InGa3PBi2Sb (Cm)

InGa3PBi2Sb was modelled from InGa3AsSb3 (R3m; itself made from GaSb by substitution) by replacing As by P, then replacing 66.7% of the Sb by Bi in an ordered pattern.

VASP relaxed the cell in PBE, with PBE PAW potentials (P, Ga_d, In_d, Sb, Bi_d), a 450 eV cutoff, Gaussian smearing of 0.1 eV. A copy was also relaxed with the machine-learned potential PET-OMAD-S.

Computing times, on virtual CPUs of a shared server
Method | k-points | One run
PBE (VASP) | 6×6×6 | 5.5 min on 2 CPUs
PET-OMAD-S | n/a | under 1 s on 1 CPU
One run is the wall time to compute the 8-atom cell from scratch, at fixed geometry with those k-points, plus any analysis of its bands, orbitals and charges, which differs between methods.

The density of states is a broadened average over interpolated bands, and can be 20% or more from the value at the Fermi level itself. The formation energy's elemental references include orthorhombic P.

Formation energy (eV/atom): PBE gives −0.051, PET-OMAD-S gives −0.026
Volume per atom (Å³): PBE gives 30.65, PET-OMAD-S gives 29.04
Bulk modulus (GPa): PET-OMAD-S gives 47
Density of states within 0.4 eV of E_F (states/eV per atom): PBE gives 0.13

It has no band gap in PBE.

At 0 K, PET-OMAD-S finds no imaginary vibration in a supercell of 64 atoms. Its PBE energy of mixing from InGa3PSb3 and InGa3PBi3 in the R3m structure is +5 meV/atom.

The crystal is monoclinic (Cm). Its primitive cell in fractional coordinates:
a, b, c = 6.297, 6.24, 6.24 Å; α, β, γ = 89.57°, 89.83°, 89.83°
Ga 0.5239 0.9851 0.9851
Ga 0.9794 0.5154 0.9862
Ga 0.9794 0.9862 0.5154
P 0.7584 0.7582 0.7582
In 0.521 0.5147 0.5147
Bi 0.2408 0.758 0.2411
Bi 0.2408 0.2411 0.758
Sb 0.7562 0.2412 0.2412